Relaxed structures: ScBiSbInO6

In ScBiSbInO6 at 2 GPa, every Sc atom was replaced by Al, Ga or Y. Each began in the structure of ScBiSbInO6, and the atoms and the lattice relaxed at 2 GPa within its symmetry.

ScBiSbInO6 (R3), at 2 GPa, relaxed in r2SCAN+D3(BJ) (our DFT code):
{"group": "R3", "cell": {"a": 5.798, "c": 14.385}, "sites": [["Bi", "3a", 0, 0, 0.4969], ["In", "3a", 0, 0, 0.2836], ["O", "9b", 0.0257, 0.4465, 0.0576], ["O", "9b", 0.0424, 0.596, 0.5591], ["Sb", "3a", 0, 0, 0.9886], ["Sc", "3a", 0, 0, 0.7799]]}

ScBiSbInO6 (R3), at 2 GPa, relaxed in HSE06 (our DFT code):
{"group": "R3", "cell": {"a": 5.825, "c": 14.785}, "sites": [["Bi", "3a", 0, 0, 0.5083], ["In", "3a", 0, 0, 0.7141], ["O", "9b", 0.1269, 0.7543, 0.7736], ["O", "9b", 0.1297, 0.3588, 0.2738], ["Sb", "3a", 0, 0, 0.0172], ["Sc", "3a", 0, 0, 0.2187]]}

ScBiSbInO6 (R3), at 2 GPa, relaxed in LDA (CP2K):
{"group": "R3", "cell": {"a": 5.731, "c": 14.136}, "sites": [["Bi", "3a", 0, 0, 0.5019], ["In", "3a", 0, 0, 0.2824], ["O", "9b", 0.022, 0.4254, 0.0555], ["O", "9b", 0.0432, 0.6103, 0.5571], ["Sb", "3a", 0, 0, 0.9964], ["Sc", "3a", 0, 0, 0.7808]]}

AlBiSbInO6 (R3), at 2 GPa, relaxed in r2SCAN (our DFT code):
{"group": "R3", "cell": {"a": 5.64, "c": 13.972}, "sites": [["Al", "3a", 0, 0, 0.7846], ["Bi", "3a", 0, 0, 0.501], ["In", "3a", 0, 0, 0.2842], ["O", "9b", 0.0033, 0.4539, 0.0591], ["O", "9b", 0.0462, 0.5837, 0.5534], ["Sb", "3a", 0, 0, 0.992]]}

AlBiSbInO6 (R3), at 2 GPa, relaxed in PBEsol (our DFT code):
{"group": "R3", "cell": {"a": 5.614, "c": 13.728}, "sites": [["Al", "3a", 0, 0, 0.7849], ["Bi", "3a", 0, 0, 0.5055], ["In", "3a", 0, 0, 0.2823], ["O", "9b", 0.0014, 0.4338, 0.0566], ["O", "9b", 0.0491, 0.6004, 0.5526], ["Sb", "3a", 0, 0, 0.999]]}

AlBiSbInO6 (R3), at 2 GPa, relaxed in HSE06 (our DFT code):
{"group": "R3", "cell": {"a": 5.636, "c": 14.115}, "sites": [["Al", "3a", 0, 0, 0.7846], ["Bi", "3a", 0, 0, 0.4983], ["In", "3a", 0, 0, 0.2849], ["O", "9b", 0.0048, 0.4615, 0.0604], ["O", "9b", 0.0444, 0.5761, 0.5539], ["Sb", "3a", 0, 0, 0.9888]]}

GaBiSbInO6 (R3), at 2 GPa, relaxed in r2SCAN (our DFT code):
{"group": "R3", "cell": {"a": 5.708, "c": 14.186}, "sites": [["Bi", "3a", 0, 0, 0.5], ["Ga", "3a", 0, 0, 0.2195], ["In", "3a", 0, 0, 0.7162], ["O", "9b", 0.1181, 0.3466, 0.2743], ["O", "9b", 0.1211, 0.7434, 0.7772], ["Sb", "3a", 0, 0, 0.0105]]}

GaBiSbInO6 (R3), at 2 GPa, relaxed in PBEsol (our DFT code):
{"group": "R3", "cell": {"a": 5.681, "c": 13.956}, "sites": [["Bi", "3a", 0, 0, 0.4962], ["Ga", "3a", 0, 0, 0.2192], ["In", "3a", 0, 0, 0.7182], ["O", "9b", 0.0993, 0.3456, 0.2764], ["O", "9b", 0.1086, 0.7281, 0.7779], ["Sb", "3a", 0, 0, 0.0041]]}

GaBiSbInO6 (R3), at 2 GPa, relaxed in HSE06 (our DFT code):
{"group": "R3", "cell": {"a": 5.707, "c": 14.371}, "sites": [["Bi", "3a", 0, 0, 0.4971], ["Ga", "3a", 0, 0, 0.7803], ["In", "3a", 0, 0, 0.2849], ["O", "9b", 0.0146, 0.4588, 0.0604], ["O", "9b", 0.0422, 0.5826, 0.5566], ["Sb", "3a", 0, 0, 0.9859]]}

YBiSbInO6 (R3), at 2 GPa, relaxed in r2SCAN (our DFT code):
{"group": "R3", "cell": {"a": 5.973, "c": 14.929}, "sites": [["Bi", "3a", 0, 0, 0.5094], ["In", "3a", 0, 0, 0.7151], ["O", "9b", 0.1125, 0.377, 0.2755], ["O", "9b", 0.1156, 0.7428, 0.7704], ["Sb", "3a", 0, 0, 0.0158], ["Y", "3a", 0, 0, 0.2228]]}

YBiSbInO6 (R3), at 2 GPa, relaxed in PBEsol (our DFT code):
{"group": "R3", "cell": {"a": 5.894, "c": 14.622}, "sites": [["Bi", "3a", 0, 0, 0.4961], ["In", "3a", 0, 0, 0.2834], ["O", "9b", 0.0405, 0.6119, 0.5611], ["O", "9b", 0.0437, 0.4224, 0.0565], ["Sb", "3a", 0, 0, 0.9904], ["Y", "3a", 0, 0, 0.7766]]}

YBiSbInO6 (R3), at 2 GPa, relaxed in r2SCAN+D3(BJ) (our DFT code):
{"group": "R3", "cell": {"a": 5.944, "c": 14.653}, "sites": [["Bi", "3a", 0, 0, 0.4935], ["In", "3a", 0, 0, 0.2834], ["O", "9b", 0.0409, 0.5995, 0.5625], ["O", "9b", 0.0451, 0.4374, 0.0574], ["Sb", "3a", 0, 0, 0.9871], ["Y", "3a", 0, 0, 0.7758]]}

YBiSbInO6 (R3), at 2 GPa, relaxed in HSE06 (our DFT code):
{"group": "R3", "cell": {"a": 5.977, "c": 15.202}, "sites": [["Bi", "3a", 0, 0, 0.4868], ["In", "3a", 0, 0, 0.2863], ["O", "9b", 0.0377, 0.5787, 0.5636], ["O", "9b", 0.0419, 0.4564, 0.0585], ["Sb", "3a", 0, 0, 0.9809], ["Y", "3a", 0, 0, 0.7791]]}

YBiSbInO6 (R3), at 2 GPa, relaxed in LDA (CP2K):
{"group": "R3", "cell": {"a": 5.854, "c": 14.409}, "sites": [["Bi", "3a", 0, 0, 0.5008], ["In", "3a", 0, 0, 0.7177], ["O", "9b", 0.0838, 0.3757, 0.2778], ["O", "9b", 0.0912, 0.7177, 0.7734], ["Sb", "3a", 0, 0, 0.0052], ["Y", "3a", 0, 0, 0.2233]]}
